Relaxed structures: MgTe

In MgTe, one Te atom in 24 was replaced by Se or Bi. All runs used one cell of 48 atoms, in which the atoms and the lattice relaxed.

Se substituting for Te in MgTe (P63/mmc), 1 in 24, relaxed in r2SCAN:
{"group": "R32", "cell": {"a": 14.53, "c": 20.546}, "sites": [["Mg", "18f", 0.0002, 0.3343, 0.25], ["Mg", "18f", 0.0002, 0.841, 0.081], ["Mg", "18f", 0.0004, 0.8327, 0.7505], ["Mg", "18f", 0.0007, 0.832, 0.5831], ["Se", "3a", 0, 0, 0], ["Te", "6c", 0, 0, 0.3335], ["Te", "9d", 0, 0.4998, 0], ["Te", "9e", 0, 0.1668, 0.5], ["Te", "9e", 0, 0.6654, 0.5], ["Te", "18f", 0.0001, 0.1659, 0.1661], ["Te", "18f", 0.0021, 0.5007, 0.6662]]}

Se substituting for Te in MgTe (P63/mmc), 1 in 24, relaxed in PBEsol:
{"group": "R32", "cell": {"a": 14.429, "c": 20.397}, "sites": [["Mg", "18f", 0.0002, 0.841, 0.5811], ["Mg", "18f", 0.0003, 0.3343, 0.75], ["Mg", "18f", 0.0004, 0.833, 0.2503], ["Mg", "18f", 0.0007, 0.8318, 0.083], ["Se", "3b", 0, 0, 0.5], ["Te", "6c", 0, 0, 0.1662], ["Te", "9d", 0, 0.1667, 0], ["Te", "9d", 0, 0.665, 0], ["Te", "9e", 0, 0.4998, 0.5], ["Te", "18f", 0.0002, 0.166, 0.6663], ["Te", "18f", 0.0021, 0.5006, 0.1662]]}

Bi substituting for Te in MgTe (P63/mmc), 1 in 24, spin-polarized, relaxed in r2SCAN:
{"group": "R32", "cell": {"a": 14.569, "c": 20.693}, "sites": [["Bi", "3b", 0, 0, 0.5], ["Mg", "18f", 0, 0.8333, 0.7504], ["Mg", "18f", 0.0001, 0.8333, 0.9169], ["Mg", "18f", 0.0001, 0.333, 0.5831], ["Mg", "18f", 0.0002, 0.8336, 0.4151], ["Te", "6c", 0, 0, 0.1662], ["Te", "9d", 0, 0.1667, 0], ["Te", "9d", 0, 0.6667, 0], ["Te", "9e", 0, 0.5006, 0.5], ["Te", "18f", 0.0003, 0.1679, 0.3316], ["Te", "18f", 0.0006, 0.5001, 0.167]]}

Bi substituting for Te in MgTe (P63/mmc), 1 in 24, spin-polarized, relaxed in PBEsol (doubtful):
{"group": "R32", "cell": {"a": 14.493, "c": 20.464}, "sites": [["Bi", "3b", 0, 0, 0.5], ["Mg", "18f", 0.0001, 0.8336, 0.9167], ["Mg", "18f", 0.0001, 0.3332, 0.0836], ["Mg", "18f", 0.0002, 0.8337, 0.7497], ["Mg", "18f", 0.0002, 0.8331, 0.4165], ["Te", "6c", 0, 0, 0.1667], ["Te", "9d", 0, 0.1664, 0], ["Te", "9d", 0, 0.6667, 0], ["Te", "9e", 0, 0.5005, 0.5], ["Te", "18f", 0.0001, 0.1678, 0.6675], ["Te", "18f", 0.0014, 0.5005, 0.8333]]}
